Relaxed structures: Pb4SnSe5

Biaxial strain was applied to Pb4SnSe5 in the (001) plane. Positive strain is tensile. The atoms and the rest of the lattice relaxed, so that the only stress is the imposed one.

Pb4SnSe5 (I4/mmm), relaxed in LAK (VASP):
{"group": "I4/mmm", "cell": {"a": 4.442, "c": 31.4}, "sites": [["Pb", "4e", 0, 0, 0.2], ["Pb", "4e", 0, 0, 0.4008], ["Se", "2b", 0, 0, 0.5], ["Se", "4e", 0, 0, 0.0983], ["Se", "4e", 0, 0, 0.2997], ["Sn", "2a", 0, 0, 0]]}

Pb4SnSe5 (I4/mmm), relaxed in RPBE (SIESTA):
{"group": "I4/mmm", "cell": {"a": 4.464, "c": 31.554}, "sites": [["Pb", "4e", 0, 0, 0.1997], ["Pb", "4e", 0, 0, 0.4008], ["Se", "2b", 0, 0, 0.5], ["Se", "4e", 0, 0, 0.0982], ["Se", "4e", 0, 0, 0.2998], ["Sn", "2a", 0, 0, 0]]}

Pb4SnSe5 (I4/mmm), -2% biaxial strain in the (001) plane, relaxed in PBE (VASP):
{"group": "I4/mmm", "cell": {"a": 4.289, "c": 31.069}, "sites": [["Pb", "4e", 0, 0, 0.1995], ["Pb", "4e", 0, 0, 0.4005], ["Se", "2b", 0, 0, 0.5], ["Se", "4e", 0, 0, 0.0978], ["Se", "4e", 0, 0, 0.2997], ["Sn", "2a", 0, 0, 0]]}

Pb4SnSe5 (I4/mmm), -2% biaxial strain in the (001) plane, relaxed in LAK (VASP):
{"group": "I4/mmm", "cell": {"a": 4.353, "c": 31.582}, "sites": [["Pb", "4e", 0, 0, 0.1999], ["Pb", "4e", 0, 0, 0.4008], ["Se", "2b", 0, 0, 0.5], ["Se", "4e", 0, 0, 0.0982], ["Se", "4e", 0, 0, 0.2996], ["Sn", "2a", 0, 0, 0]]}

Pb4SnSe5 (I4/mmm), -2% biaxial strain in the (001) plane, relaxed in RPBE (SIESTA):
{"group": "I4/mmm", "cell": {"a": 4.374, "c": 31.69}, "sites": [["Pb", "4e", 0, 0, 0.1996], ["Pb", "4e", 0, 0, 0.4007], ["Se", "2b", 0, 0, 0.5], ["Se", "4e", 0, 0, 0.098], ["Se", "4e", 0, 0, 0.2997], ["Sn", "2a", 0, 0, 0]]}

Pb4SnSe5 (I4/mmm), -1% biaxial strain in the (001) plane, relaxed in PBE (VASP):
{"group": "I4/mmm", "cell": {"a": 4.333, "c": 31.009}, "sites": [["Pb", "4e", 0, 0, 0.1996], ["Pb", "4e", 0, 0, 0.4006], ["Se", "2b", 0, 0, 0.5], ["Se", "4e", 0, 0, 0.098], ["Se", "4e", 0, 0, 0.2997], ["Sn", "2a", 0, 0, 0]]}

Pb4SnSe5 (I4/mmm), -1% biaxial strain in the (001) plane, relaxed in LAK (VASP):
{"group": "I4/mmm", "cell": {"a": 4.398, "c": 31.49}, "sites": [["Pb", "4e", 0, 0, 0.1999], ["Pb", "4e", 0, 0, 0.4008], ["Se", "2b", 0, 0, 0.5], ["Se", "4e", 0, 0, 0.0982], ["Se", "4e", 0, 0, 0.2997], ["Sn", "2a", 0, 0, 0]]}

Pb4SnSe5 (I4/mmm), -1% biaxial strain in the (001) plane, relaxed in RPBE (SIESTA):
{"group": "I4/mmm", "cell": {"a": 4.419, "c": 31.619}, "sites": [["Pb", "4e", 0, 0, 0.1996], ["Pb", "4e", 0, 0, 0.4007], ["Se", "2b", 0, 0, 0.5], ["Se", "4e", 0, 0, 0.0981], ["Se", "4e", 0, 0, 0.2998], ["Sn", "2a", 0, 0, 0]]}

Pb4SnSe5 (I4/mmm), +1% biaxial strain in the (001) plane, relaxed in PBE (VASP):
{"group": "I4/mmm", "cell": {"a": 4.42, "c": 30.882}, "sites": [["Pb", "4e", 0, 0, 0.1997], ["Pb", "4e", 0, 0, 0.4007], ["Se", "2b", 0, 0, 0.5], ["Se", "4e", 0, 0, 0.0982], ["Se", "4e", 0, 0, 0.2998], ["Sn", "2a", 0, 0, 0]]}

Pb4SnSe5 (I4/mmm), +1% biaxial strain in the (001) plane, relaxed in LAK (VASP):
{"group": "I4/mmm", "cell": {"a": 4.486, "c": 31.312}, "sites": [["Pb", "4e", 0, 0, 0.2], ["Pb", "4e", 0, 0, 0.4009], ["Se", "2b", 0, 0, 0.5], ["Se", "4e", 0, 0, 0.0983], ["Se", "4e", 0, 0, 0.2997], ["Sn", "2a", 0, 0, 0]]}

Pb4SnSe5 (I4/mmm), +1% biaxial strain in the (001) plane, relaxed in RPBE (SIESTA):
{"group": "I4/mmm", "cell": {"a": 4.508, "c": 31.492}, "sites": [["Pb", "4e", 0, 0, 0.1997], ["Pb", "4e", 0, 0, 0.4008], ["Se", "2b", 0, 0, 0.5], ["Se", "4e", 0, 0, 0.0982], ["Se", "4e", 0, 0, 0.2998], ["Sn", "2a", 0, 0, 0]]}

Pb4SnSe5 (I4/mmm), +2% biaxial strain in the (001) plane, relaxed in PBE (VASP):
{"group": "I4/mmm", "cell": {"a": 4.464, "c": 30.819}, "sites": [["Pb", "4e", 0, 0, 0.1997], ["Pb", "4e", 0, 0, 0.4007], ["Se", "2b", 0, 0, 0.5], ["Se", "4e", 0, 0, 0.0982], ["Se", "4e", 0, 0, 0.2998], ["Sn", "2a", 0, 0, 0]]}

Pb4SnSe5 (I4/mmm), +2% biaxial strain in the (001) plane, relaxed in LAK (VASP):
{"group": "I4/mmm", "cell": {"a": 4.531, "c": 31.226}, "sites": [["Pb", "4e", 0, 0, 0.2], ["Pb", "4e", 0, 0, 0.4009], ["Se", "2b", 0, 0, 0.5], ["Se", "4e", 0, 0, 0.0983], ["Se", "4e", 0, 0, 0.2997], ["Sn", "2a", 0, 0, 0]]}

Pb4SnSe5 (I4/mmm), +2% biaxial strain in the (001) plane, relaxed in RPBE (SIESTA):
{"group": "I4/mmm", "cell": {"a": 4.553, "c": 31.423}, "sites": [["Pb", "4e", 0, 0, 0.1997], ["Pb", "4e", 0, 0, 0.4007], ["Se", "2b", 0, 0, 0.5], ["Se", "4e", 0, 0, 0.0983], ["Se", "4e", 0, 0, 0.2998], ["Sn", "2a", 0, 0, 0]]}

Pb4SnSe5 (I4/mmm), +2% biaxial strain in the (001) plane, other dimensions held, relaxed in PBE (VASP):
{"group": "I4/mmm", "cell": {"a": 4.464, "c": 30.946}, "sites": [["Pb", "4e", 0, 0, 0.1998], ["Pb", "4e", 0, 0, 0.4008], ["Se", "2b", 0, 0, 0.5], ["Se", "4e", 0, 0, 0.0982], ["Se", "4e", 0, 0, 0.2998], ["Sn", "2a", 0, 0, 0]]}

Pb4SnSe5 (I4/mmm), +2% biaxial strain in the (001) plane, other dimensions held, relaxed in LAK (VASP):
{"group": "I4/mmm", "cell": {"a": 4.531, "c": 31.4}, "sites": [["Pb", "4e", 0, 0, 0.2001], ["Pb", "4e", 0, 0, 0.4009], ["Se", "2b", 0, 0, 0.5], ["Se", "4e", 0, 0, 0.0983], ["Se", "4e", 0, 0, 0.2996], ["Sn", "2a", 0, 0, 0]]}

Pb4SnSe5 (I4/mmm), +2% biaxial strain in the (001) plane, other dimensions held, relaxed in RPBE (SIESTA):
{"group": "I4/mmm", "cell": {"a": 4.553, "c": 31.555}, "sites": [["Pb", "4e", 0, 0, 0.1998], ["Pb", "4e", 0, 0, 0.4008], ["Se", "2b", 0, 0, 0.5], ["Se", "4e", 0, 0, 0.0983], ["Se", "4e", 0, 0, 0.2998], ["Sn", "2a", 0, 0, 0]]}
